Crystal record: HfSnPt2Te8 (C2/m)

This crystal was derived from HfSnPt2Se8 (C2/m; itself made from SnSe2 by substitution) by replacing Se by Te.

How was it computed?
The geometry is from r2SCAN+rVV10 (VASP, 450 eV cutoff) under symmetry constraints. Values from rev-vdW-DF2 (VASP) follow a separate relaxation.

Computing times, on virtual CPUs of a shared Intel Xeon server
Method | k-points | One run
r2SCAN+rVV10 (VASP) | 9×5×9 | 8 min on 16 CPUs
rev-vdW-DF2 (VASP) | 9×5×9 | 3.7 min on 16 CPUs
MS1 (VASP) | 9×5×9 | 8.2 min on 12 CPUs
HSE06 (VASP) | 5×3×5 | 79 min on 16 CPUs
One run is the wall time to compute the 12-atom cell from scratch, at fixed geometry with those k-points, plus any analysis of its bands, orbitals and charges, which differs between methods.

The density of states is a broadened average over interpolated bands, and can be 20% or more from the value at the Fermi level itself.

Where are the atoms?
Monoclinic, C2/m (No. 12), with a = 24.634 Å, b = 4.027 Å, c = 7.159 Å, β = 106.3°
Te 4i (0.6936, 0, 0.026), 4i (0.0728, 0, 0.727), 4i (0.1934, 0, 0.526), 4i (0.5738, 0, 0.253)
Sn 2a (0, 0, 0)
Hf 2d (0, 1/2, 1/2)
Pt 4i (0.2499, 0, 0.249)

What does the calculation predict?
Property | r2SCAN+rVV10 | rev-vdW-DF2
Formation energy (eV/atom) | −0.489 | −0.414
Volume per atom (Å³) | 28.39 | 28.04
Density of states within 0.4 eV of E_F (states/eV per atom) | 0.30 | 0.38

It has no band gap in r2SCAN+rVV10, and the states at the Fermi level are mainly Te p.